Relaxed structures: YNbSn

Films of YNbSn with (100) faces were cut to different thicknesses. Each has the bulk's composition, and bare surfaces. Indices refer to the conventional cell of the ordered crystal (P4/nmm). The in-plane lattice was held at the bulk's, and all atoms relaxed.

YNbSn (P4/nmm), relaxed in PBEsol:
{"group": "P4/nmm", "origin": 2, "cell": {"a": 4.16, "c": 8.04}, "sites": [["Nb", "2a", 0.25, 0.75, 0], ["Sn", "2c", 0.25, 0.25, 0.2532], ["Y", "2c", 0.25, 0.25, 0.652]]}

YNbSn (P4/nmm), relaxed in r2SCAN+rVV10:
{"group": "P4/nmm", "origin": 2, "cell": {"a": 4.205, "c": 8.066}, "sites": [["Nb", "2a", 0.25, 0.75, 0], ["Sn", "2c", 0.25, 0.25, 0.2532], ["Y", "2c", 0.25, 0.25, 0.6546]]}

The (100) surface of YNbSn (P4/nmm), 4.2 Å film, relaxed in r2SCAN:
6
Lattice="4.2205 0 0 0 8.0894 0 0 0 15.08" pbc="T T F"
Sn 0 2.072 6.418
Y 0 5.399 6.572
Nb 2.11 0.08 6.666
Nb 0 8.01 8.414
Y 2.11 2.69 8.507
Sn 2.11 6.017 8.662

The (100) surface of YNbSn (P4/nmm), 4.2 Å film, relaxed in PBEsol:
6
Lattice="4.1598 0 0 0 8.0401 0 0 0 15.08" pbc="T T F"
Sn 0 2.041 6.324
Y 0 5.349 6.619
Nb 2.08 8.036 6.676
Nb 0 0.004 8.404
Y 2.08 2.691 8.461
Sn 2.08 5.999 8.756

The (100) surface of YNbSn (P4/nmm), 4.2 Å film, relaxed in r2SCAN+rVV10:
6
Lattice="4.2051 0 0 0 8.0646 0 0 0 15.08" pbc="T T F"
Sn 0 2.069 6.42
Y 0 5.38 6.562
Nb 2.103 0.076 6.663
Nb 0 7.989 8.417
Y 2.103 2.685 8.518
Sn 2.103 5.995 8.659

The (100) surface of YNbSn (P4/nmm), 6.2 Å film, relaxed in r2SCAN:
9
Lattice="4.2205 0 0 0 8.0894 0 0 0 17.1599" pbc="T T F"
Sn 0 2.019 6.358
Y 0 5.442 6.384
Nb 2.11 0.029 6.865
Y 2.11 2.745 8.58
Sn 2.11 5.834 8.58
Nb 0 8.033 8.58
Nb 2.11 0.029 10.295
Sn 0 2.019 10.802
Y 0 5.442 10.776

The (100) surface of YNbSn (P4/nmm), 6.2 Å film, relaxed in PBEsol:
9
Lattice="4.1598 0 0 0 8.0401 0 0 0 17.1599" pbc="T T F"
Sn 0 2.005 6.37
Y 0 5.42 6.399
Nb 2.08 0.022 6.9
Y 2.08 2.742 8.58
Sn 2.08 5.782 8.58
Nb 0 7.981 8.58
Nb 2.08 0.022 10.26
Sn 0 2.005 10.79
Y 0 5.42 10.761

The (100) surface of YNbSn (P4/nmm), 6.2 Å film, relaxed in r2SCAN+rVV10:
9
Lattice="4.2051 0 0 0 8.0646 0 0 0 17.1599" pbc="T T F"
Sn 0 2.015 6.359
Y 0 5.427 6.378
Nb 2.103 0.024 6.856
Y 2.103 2.737 8.58
Sn 2.103 5.816 8.58
Nb 0 8.01 8.58
Nb 2.103 0.024 10.304
Sn 0 2.015 10.801
Y 0 5.427 10.782

The (100) surface of YNbSn (P4/nmm), 8.3 Å film, relaxed in r2SCAN:
12
Lattice="4.2205 0 0 0 8.0894 0 0 0 19.2399" pbc="T T F"
Sn 0 1.944 6.269
Y 0 5.619 6.387
Nb 2.11 0.066 6.827
Y 2.11 2.782 8.364
Sn 2.11 5.928 8.648
Nb 0 8.051 8.696
Nb 2.11 0.038 10.544
Sn 0 2.162 10.592
Y 0 5.307 10.876
Nb 0 8.023 12.413
Y 2.11 2.47 12.853
Sn 2.11 6.145 12.971

The (100) surface of YNbSn (P4/nmm), 8.3 Å film, relaxed in PBEsol:
12
Lattice="4.1598 0 0 0 8.0401 0 0 0 19.2399" pbc="T T F"
Sn 0 1.885 6.273
Y 0 5.562 6.444
Nb 2.08 0.024 6.876
Y 2.08 2.771 8.344
Sn 2.08 5.862 8.692
Nb 0 7.99 8.713
Nb 2.08 0.05 10.527
Sn 0 2.178 10.548
Y 0 5.269 10.896
Nb 0 8.016 12.364
Y 2.08 2.478 12.796
Sn 2.08 6.155 12.967

The (100) surface of YNbSn (P4/nmm), 8.3 Å film, relaxed in r2SCAN+rVV10:
12
Lattice="4.2051 0 0 0 8.0646 0 0 0 19.2399" pbc="T T F"
Sn 0 1.949 6.278
Y 0 5.588 6.388
Nb 2.103 0.065 6.826
Y 2.103 2.777 8.374
Sn 2.103 5.908 8.648
Nb 0 8.028 8.695
Nb 2.103 0.037 10.544
Sn 0 2.157 10.592
Y 0 5.287 10.866
Nb 0 8 12.413
Y 2.103 2.477 12.852
Sn 2.103 6.116 12.962

The (100) surface of YNbSn (P4/nmm), 10.4 Å film, relaxed in r2SCAN:
15
Lattice="4.2205 0 0 0 8.0894 0 0 0 21.3198" pbc="T T F"
Sn 0 1.943 6.27
Y 0 5.615 6.358
Nb 2.11 0.081 6.827
Y 2.11 2.712 8.414
Sn 2.11 5.929 8.589
Nb 0 8.019 8.72
Sn 0 2.077 10.66
Y 0 5.204 10.66
Nb 2.11 8.069 10.66
Nb 0 8.019 12.6
Sn 2.11 5.929 12.73
Y 2.11 2.712 12.906
Nb 2.11 0.081 14.493
Sn 0 1.943 15.05
Y 0 5.615 14.962

The (100) surface of YNbSn (P4/nmm), 10.4 Å film, relaxed in PBEsol:
15
Lattice="4.1598 0 0 0 8.0401 0 0 0 21.3198" pbc="T T F"
Sn 0 1.942 6.315
Y 0 5.559 6.416
Nb 2.08 0.065 6.888
Y 2.08 2.732 8.447
Sn 2.08 5.885 8.621
Nb 0 7.98 8.738
Sn 0 2.072 10.66
Y 0 5.15 10.66
Nb 2.08 8.012 10.66
Nb 0 7.98 12.581
Sn 2.08 5.885 12.699
Y 2.08 2.732 12.873
Nb 2.08 0.065 14.432
Y 0 5.559 14.904
Sn 0 1.942 15.005

The (100) surface of YNbSn (P4/nmm), 10.4 Å film, relaxed in r2SCAN+rVV10:
15
Lattice="4.2051 0 0 0 8.0646 0 0 0 21.3198" pbc="T T F"
Sn 0 1.952 6.286
Y 0 5.578 6.362
Nb 2.103 0.079 6.828
Y 2.103 2.712 8.429
Sn 2.103 5.91 8.592
Nb 0 7.997 8.719
Sn 0 2.07 10.66
Y 0 5.186 10.66
Nb 2.103 8.041 10.66
Nb 0 7.997 12.6
Sn 2.103 5.91 12.727
Y 2.103 2.712 12.891
Nb 2.103 0.079 14.491
Sn 0 1.952 15.034
Y 0 5.578 14.957
